Ag3SeO4F (P-43m)

The starting structure is a calculated one, made by putting other elements into a structure from the Materials Project or the Crystallography Open Database and relaxing it with the learned potential PET-OMat.

Structure relaxed by r2SCAN in our DFT code. Relaxed separately: the hybrid HSE06 (VASP), PBEsol (our DFT code) and the machine-learned potential SevenNet-0.

Computing times, on virtual CPUs of a shared AMD EPYC server
Method | k-points | One run
r2SCAN (our DFT code) | 6×6×6 | 30 s on 1 CPU
r2SCAN (GPAW) | 6×6×6 | not given
PBEsol (our DFT code) | 6×6×6 | 19 s on 1 CPU
rSCAN (VASP) | 6×6×6 | not given
HISS (our DFT code) | 6×6×6 | 51 s on 4 CPUs
HSE06 (VASP) | 6×6×6 | not given
SevenNet-0 | n/a | under 1 s on 1 CPU
One run is the wall time to compute the 9-atom cell from scratch, at fixed geometry with those k-points, plus any analysis of its bands, orbitals and charges, which differs between methods. HSE06 (VASP) takes its exact exchange from every second k-point along each axis.

Property | Method and value
Band gap (eV) | r2SCAN gives 0.67, HSE06 gives 2.12, PBEsol gives 0.00
Formation energy (eV/atom) | r2SCAN gives −0.660, HSE06 gives −0.632, PBEsol gives −0.511, SevenNet-0 gives −0.574
Volume per atom (Å³) | r2SCAN gives 14.75, HSE06 gives 15.28, PBEsol gives 14.43, SevenNet-0 gives 15.82
Bulk modulus (GPa) | PBEsol gives 73
Harmonic-mean electron mass (m_e) | r2SCAN gives 0.340
Harmonic-mean hole mass (m_e) | r2SCAN gives 1.68
Shear modulus (GPa) | PBEsol gives 3
Debye temperature from elasticity (K) | PBEsol gives 100

In r2SCAN the gap is indirect; the valence edge is mainly Ag d and O p. The hybrid HISS in our DFT code disagrees on the band gap, giving 3.11 eV.

At 0 K, r2SCAN finds no imaginary vibration at the zone centre, though SevenNet-0 finds almost no stiffness against one strain.

data_Ag3SeO4F
_symmetry_space_group_name_H-M 'P-43m'
_symmetry_Int_Tables_number 215
_cell_length_a 5.101
_cell_length_b 5.101
_cell_length_c 5.101
_cell_angle_alpha 90
_cell_angle_beta 90
_cell_angle_gamma 90
loop_
_atom_site_label
_atom_site_fract_x
_atom_site_fract_y
_atom_site_fract_z
O1 0.1874 0.1874 0.1874
F1 0.5 0.5 0.5
Se1 0 0 0
Ag1 0 0.5 0.5

Ag has 2 F at 2.55 and 4 O at 2.45 Å; Se has 4 O at 1.66 Å.